HfZrSn2O8 (P-4m2)

This crystal was built from HfZrTi2O8 (P-4m2; itself made from TiO2 by substitution) by replacing Ti by Sn.

Method
We optimised the atoms and lattice with plane-wave PBEsol in VASP, keeping the symmetry. We then ran G0W0@PBEsol (VASP) and LAK (VASP) on the result. For comparison we relaxed it with the machine-learned potential MACE-MPA-0.

Computing times, on virtual CPUs of a shared server
Method | k-points | One run
PBEsol (VASP) | 6×6×3 | 2.6 min on 1 CPU
LAK (VASP) | 6×6×3 | 5.2 min on 2 CPUs
HSEsol (VASP) | 4×4×1 | 6.5 min on 2 CPUs
G0W0@PBEsol (VASP) | 3×3×1 | 10 min on 16 CPUs
MACE-MPA-0 | n/a | under 1 s on 1 CPU
One run is the wall time to compute the 12-atom cell from scratch, at fixed geometry with those k-points, plus any analysis of its bands, orbitals and charges, which differs between methods.

The G0W0@PBEsol gap is rough, as its k-mesh is coarse.

Structure
Tetragonal, P-4m2 (No. 115), with a = 3.957 Å, c = 10.720 Å
O 2f (1/2, 1/2, 0.2019), 2g (0, 1/2, 0.0548), 2g (0, 1/2, 0.4492), 2e (0, 0, 0.3016)
Sn 2g (0, 1/2, 0.2520)
Zr 1b (1/2, 1/2, 0)
Hf 1d (0, 0, 1/2)

Hf has 6 O at 2.05 to 2.13 Å; Zr has 6 O at 2.06 to 2.16 Å; Sn has 6 O at 2.05 to 2.11 Å.

Properties
Property | Method and value
Band gap (eV) | PBEsol gives 3.21, G0W0@PBEsol gives 4.93, LAK gives 4.09
Formation energy (eV/atom) | PBEsol gives −2.625, MACE-MPA-0 gives −2.646
Volume per atom (Å³) | PBEsol gives 13.99, MACE-MPA-0 gives 14.44
Mean static permittivity | PBEsol gives 10.9
Bulk modulus (GPa) | PBEsol gives 174, MACE-MPA-0 gives 153
Harmonic-mean electron mass (m_e) | PBEsol gives 0.465, LAK gives 0.448
Mean electronic permittivity | PBEsol gives 4.20

In PBEsol the valence edge is mainly O p; the conduction edge is mainly Sn s, O p and O s.

Stability
At 0 K, PBEsol finds no imaginary vibration at the zone centre.